Relaxed structures: InB5N3P3

In InB5N3P3, every In atom was replaced by Al or Ga. Each began in the structure of InB5N3P3, and the atoms and the lattice relaxed within its symmetry.

InB5N3P3 (P3m1), unstable to distortion according to a learned potential, relaxed in r2SCAN+D3(BJ) (VASP):
{"group": "P3m1", "cell": {"a": 2.815, "c": 17.611}, "sites": [["B", "1a", 0, 0, 0.3452], ["B", "1a", 0, 0, 0.6607], ["B", "1c", "2/3", "1/3", 0.2267], ["B", "1c", "2/3", "1/3", 0.5019], ["B", "1c", "2/3", "1/3", 0.7787], ["In", "1a", 0, 0, 0.9338], ["N", "1a", 0, 0, 0.2568], ["N", "1a", 0, 0, 0.8041], ["N", "1c", "2/3", "1/3", 0.6868], ["P", "1a", 0, 0, 0.5471], ["P", "1c", "2/3", "1/3", 0.1143], ["P", "1c", "2/3", "1/3", 0.3938]]}

InB5N3P3 (P3m1), unstable to distortion according to a learned potential, relaxed in rev-vdW-DF2 (VASP):
{"group": "P3m1", "cell": {"a": 2.828, "c": 17.743}, "sites": [["B", "1a", 0, 0, 0.345], ["B", "1a", 0, 0, 0.6609], ["B", "1c", "2/3", "1/3", 0.2272], ["B", "1c", "2/3", "1/3", 0.5019], ["B", "1c", "2/3", "1/3", 0.7784], ["In", "1a", 0, 0, 0.9334], ["N", "1a", 0, 0, 0.2572], ["N", "1a", 0, 0, 0.8032], ["N", "1c", "2/3", "1/3", 0.6865], ["P", "1a", 0, 0, 0.5475], ["P", "1c", "2/3", "1/3", 0.1148], ["P", "1c", "2/3", "1/3", 0.3939]]}

InB5N3P3 (P3m1), unstable to distortion according to a learned potential, relaxed in LDA (CP2K):
{"group": "P3m1", "cell": {"a": 2.792, "c": 17.517}, "sites": [["B", "1a", 0, 0, 0.3444], ["B", "1a", 0, 0, 0.6615], ["B", "1c", "2/3", "1/3", 0.2265], ["B", "1c", "2/3", "1/3", 0.5018], ["B", "1c", "2/3", "1/3", 0.7794], ["In", "1a", 0, 0, 0.9344], ["N", "1a", 0, 0, 0.2562], ["N", "1a", 0, 0, 0.8041], ["N", "1c", "2/3", "1/3", 0.6871], ["P", "1a", 0, 0, 0.5477], ["P", "1c", "2/3", "1/3", 0.1134], ["P", "1c", "2/3", "1/3", 0.3936]]}

AlB5N3P3 (P3m1), unstable to distortion according to a learned potential, relaxed in r2SCAN+D3(BJ) (VASP):
{"group": "P3m1", "cell": {"a": 2.785, "c": 17.065}, "sites": [["Al", "1a", 0, 0, 0.9318], ["B", "1a", 0, 0, 0.3404], ["B", "1a", 0, 0, 0.6666], ["B", "1c", "2/3", "1/3", 0.2183], ["B", "1c", "2/3", "1/3", 0.5024], ["B", "1c", "2/3", "1/3", 0.7884], ["N", "1a", 0, 0, 0.2493], ["N", "1a", 0, 0, 0.8161], ["N", "1c", "2/3", "1/3", 0.694], ["P", "1a", 0, 0, 0.5496], ["P", "1c", "2/3", "1/3", 0.1021], ["P", "1c", "2/3", "1/3", 0.391]]}

AlB5N3P3 (P3m1), unstable to distortion according to a learned potential, relaxed in rev-vdW-DF2 (VASP):
{"group": "P3m1", "cell": {"a": 2.797, "c": 17.163}, "sites": [["Al", "1a", 0, 0, 0.9322], ["B", "1a", 0, 0, 0.3399], ["B", "1a", 0, 0, 0.667], ["B", "1c", "2/3", "1/3", 0.2183], ["B", "1c", "2/3", "1/3", 0.5023], ["B", "1c", "2/3", "1/3", 0.7885], ["N", "1a", 0, 0, 0.2491], ["N", "1a", 0, 0, 0.8157], ["N", "1c", "2/3", "1/3", 0.6941], ["P", "1a", 0, 0, 0.55], ["P", "1c", "2/3", "1/3", 0.1019], ["P", "1c", "2/3", "1/3", 0.3909]]}

AlB5N3P3 (P3m1), unstable to distortion according to a learned potential, relaxed in LDA (CP2K):
{"group": "P3m1", "cell": {"a": 2.762, "c": 16.938}, "sites": [["Al", "1a", 0, 0, 0.9336], ["B", "1a", 0, 0, 0.3391], ["B", "1a", 0, 0, 0.6679], ["B", "1c", "2/3", "1/3", 0.2173], ["B", "1c", "2/3", "1/3", 0.5021], ["B", "1c", "2/3", "1/3", 0.7898], ["N", "1a", 0, 0, 0.2479], ["N", "1a", 0, 0, 0.8168], ["N", "1c", "2/3", "1/3", 0.6947], ["P", "1a", 0, 0, 0.5503], ["P", "1c", "2/3", "1/3", 0.1001], ["P", "1c", "2/3", "1/3", 0.3904]]}

GaB5N3P3 (P3m1), unstable to distortion according to a learned potential, relaxed in r2SCAN+D3(BJ) (VASP):
{"group": "P3m1", "cell": {"a": 2.778, "c": 17.491}, "sites": [["B", "1a", 0, 0, 0.3437], ["B", "1a", 0, 0, 0.6635], ["B", "1c", "2/3", "1/3", 0.2246], ["B", "1c", "2/3", "1/3", 0.5022], ["B", "1c", "2/3", "1/3", 0.7827], ["Ga", "1a", 0, 0, 0.9268], ["N", "1a", 0, 0, 0.2551], ["N", "1a", 0, 0, 0.8084], ["N", "1c", "2/3", "1/3", 0.6896], ["P", "1a", 0, 0, 0.5488], ["P", "1c", "2/3", "1/3", 0.1111], ["P", "1c", "2/3", "1/3", 0.3936]]}

GaB5N3P3 (P3m1), unstable to distortion according to a learned potential, relaxed in rev-vdW-DF2 (VASP):
{"group": "P3m1", "cell": {"a": 2.792, "c": 17.545}, "sites": [["B", "1a", 0, 0, 0.3429], ["B", "1a", 0, 0, 0.6641], ["B", "1c", "2/3", "1/3", 0.2239], ["B", "1c", "2/3", "1/3", 0.5021], ["B", "1c", "2/3", "1/3", 0.7832], ["Ga", "1a", 0, 0, 0.9281], ["N", "1a", 0, 0, 0.2543], ["N", "1a", 0, 0, 0.8087], ["N", "1c", "2/3", "1/3", 0.6901], ["P", "1a", 0, 0, 0.5493], ["P", "1c", "2/3", "1/3", 0.1101], ["P", "1c", "2/3", "1/3", 0.3932]]}

GaB5N3P3 (P3m1), unstable to distortion according to a learned potential, relaxed in LDA (CP2K):
{"group": "P3m1", "cell": {"a": 2.756, "c": 17.305}, "sites": [["B", "1a", 0, 0, 0.3419], ["B", "1a", 0, 0, 0.665], ["B", "1c", "2/3", "1/3", 0.2227], ["B", "1c", "2/3", "1/3", 0.502], ["B", "1c", "2/3", "1/3", 0.7847], ["Ga", "1a", 0, 0, 0.9296], ["N", "1a", 0, 0, 0.2529], ["N", "1a", 0, 0, 0.81], ["N", "1c", "2/3", "1/3", 0.6909], ["P", "1a", 0, 0, 0.5496], ["P", "1c", "2/3", "1/3", 0.108], ["P", "1c", "2/3", "1/3", 0.3927]]}
